Tetragonal Li2BaSnO4 from first principles

Li2BaSnO4 was modelled from Li2BaTiO4 (I-42m) by replacing Ti by Sn.

Structure relaxed by HSE06 in our DFT code. Also run on that structure: rSCAN (GPAW). Relaxed separately: r2SCAN (our DFT code) and the machine-learned potential MACE-MPA-0.

Computing times, on virtual CPUs of a shared AMD EPYC server
Method | k-points | One run
HSE06 (our DFT code) | 6×6×6 | 52 s on 2 CPUs
r2SCAN (our DFT code) | 6×6×6 | 35 s on 1 CPU
rSCAN (GPAW) | 6×6×6 | not given
MGGAC (VASP) | 6×6×6 | not given
DD-RSH-CAM (VASP) | 3×3×3 | not given
HSE06+BSE (VASP) | 6×6×6 | not given
MACE-MPA-0 | n/a | under 1 s on 1 CPU
One run is the wall time to compute the 8-atom cell from scratch, at fixed geometry with those k-points, plus any analysis of its bands, orbitals and charges, which differs between methods. One run of DD-RSH-CAM (VASP) leaves out the run for its permittivity. The time of a method with +BSE in its name includes its semilocal bands and screening, but not the run whose gap it borrows.

Property | Method and value
Band gap (eV) | HSE06 gives 4.42, r2SCAN gives 3.32, rSCAN gives 3.37
Formation energy (eV/atom) | HSE06 gives −2.064, r2SCAN gives −2.207, MACE-MPA-0 gives −2.143
Volume per atom (Å³) | HSE06 gives 14.00, r2SCAN gives 14.02, MACE-MPA-0 gives 14.51
Bulk modulus (GPa) | MACE-MPA-0 gives 67
Harmonic-mean electron mass (m_e) | r2SCAN gives 0.466
Shear modulus (GPa) | MACE-MPA-0 gives 29
Debye temperature from elasticity (K) | MACE-MPA-0 gives 339

In HSE06 the gap is direct. The hybrid DD-RSH-CAM in the program VASP disagrees on the band gap, giving 6.16 eV. Excitons were added by the Bethe-Salpeter equation (HSE06+BSE, in VASP), on PBEsol bands moved rigidly to the gap of HSE06. The equation's k-mesh and limited bands can put its refractive index 5% off, or 10% near the absorption edge. HSE06's gap is often 1 to 3 eV too narrow in a wide-gap crystal, and about 1 eV in a thin film, which puts the excitons too low by as much, and an index up to 15% too high. In HSE06+BSE, the mean refractive index at 589 nm is 2.01.

At 0 K, HSE06 finds no imaginary vibration at the zone centre.

The crystal is tetragonal (I-42m). Its primitive cell in extended XYZ format, in Å:
8
Lattice="-2.7637 2.7637 3.6647 2.7637 -2.7637 3.6647 2.7637 2.7637 -3.6647" pbc="T T T"
Li 0 2.764 1.832
Li 2.764 0 1.832
O 1.112 1.112 2.495
O 1.112 -1.112 4.835
O 1.652 1.652 -1.17
O -1.112 1.112 4.835
Sn 0 0 3.665
Ba 0 0 0

Ba has 4 O at 2.61 Å; Li has 4 O at 2.10 Å; Sn has 4 O at 1.96 Å.